Relaxed structures: WMo3C4

Films of WMo3C4 with (100) faces were cut to different thicknesses. Each has the bulk's composition, and bare surfaces. Indices refer to the conventional cell of the ordered crystal (Imm2). On the hexagonal axes of the simpler crystal in which Mo and W aren't told apart, (100) is of the type {11-20}. The in-plane lattice was held at the bulk's, and all atoms relaxed.

The (100) surface of WMo3C4 (Imm2), 4.3 Å film, relaxed in PBEsol:
24
Lattice="5.0129 0 0 0 11.2425 0 0 0 15.8928" pbc="T T F"
W 2.384 0 6.619
C 0.93 1.411 6.649
Mo 2.404 2.81 6.606
Mo 2.404 5.621 6.603
Mo 2.404 8.432 6.606
C 0.93 9.831 6.649
C 0.946 4.216 6.662
C 0.946 7.027 6.662
Mo 4.992 0 7.946
C 3.359 1.406 7.946
Mo 5.002 2.807 7.946
C 3.372 4.217 7.946
W 5.004 5.621 7.946
C 3.372 7.026 7.946
Mo 5.002 8.436 7.946
C 3.359 9.836 7.946
C 0.93 1.411 9.244
C 0.946 4.216 9.231
C 0.946 7.027 9.231
C 0.93 9.831 9.244
W 2.384 0 9.274
Mo 2.404 2.81 9.287
Mo 2.404 5.621 9.29
Mo 2.404 8.432 9.287

The (100) surface of WMo3C4 (Imm2), 5.8 Å film, relaxed in PBEsol:
32
Lattice="5.0129 0 0 0 11.2425 0 0 0 17.3392" pbc="T T F"
W 2.392 0 6.627
Mo 2.402 2.805 6.605
Mo 2.4 5.621 6.597
Mo 2.402 8.437 6.605
C 0.94 1.406 6.667
C 0.953 4.212 6.665
C 0.953 7.031 6.665
C 0.94 9.836 6.667
C 3.344 1.406 7.941
Mo 5.005 2.807 7.948
C 3.352 4.215 7.923
W 5 5.621 7.933
C 3.352 7.028 7.923
Mo 5.005 8.436 7.948
C 3.344 9.837 7.941
Mo 5.005 0 7.95
W 2.493 0 9.407
C 0.845 1.407 9.416
Mo 2.498 2.814 9.392
C 0.838 4.216 9.398
Mo 2.499 5.621 9.389
C 0.838 7.027 9.398
Mo 2.498 8.428 9.392
C 0.845 9.836 9.416
Mo 4.906 0 10.742
C 3.46 1.409 10.674
Mo 4.908 2.816 10.734
C 3.446 4.215 10.673
W 4.898 5.621 10.712
C 3.446 7.027 10.673
Mo 4.908 8.426 10.734
C 3.46 9.833 10.674

The (100) surface of WMo3C4 (Imm2), 7.2 Å film, relaxed in PBEsol:
40
Lattice="5.0129 0 0 0 11.2425 0 0 0 18.7856" pbc="T T F"
W 2.402 0 6.61
Mo 2.415 2.807 6.594
Mo 2.414 5.621 6.592
Mo 2.415 8.435 6.594
C 0.948 1.411 6.662
C 0.964 4.214 6.673
C 0.964 7.028 6.673
C 0.948 9.832 6.662
Mo 5 0 7.946
C 3.337 1.407 7.941
C 3.35 4.215 7.936
W 5 5.621 7.949
C 3.35 7.027 7.936
C 3.337 9.835 7.941
Mo 5.001 2.807 7.954
Mo 5.001 8.435 7.954
W 2.485 0 9.393
C 0.821 1.403 9.393
Mo 2.493 2.815 9.393
C 0.82 4.217 9.393
Mo 2.5 5.621 9.393
C 0.82 7.025 9.393
Mo 2.493 8.427 9.393
C 0.821 9.839 9.393
Mo 5 0 10.839
C 3.337 1.407 10.845
Mo 5.001 2.807 10.832
C 3.35 4.215 10.85
W 5 5.621 10.836
C 3.35 7.027 10.85
Mo 5.001 8.435 10.832
C 3.337 9.835 10.845
C 0.948 1.411 12.123
C 0.964 4.214 12.113
C 0.964 7.028 12.113
C 0.948 9.832 12.123
W 2.402 0 12.175
Mo 2.415 2.807 12.192
Mo 2.414 5.621 12.194
Mo 2.415 8.435 12.192
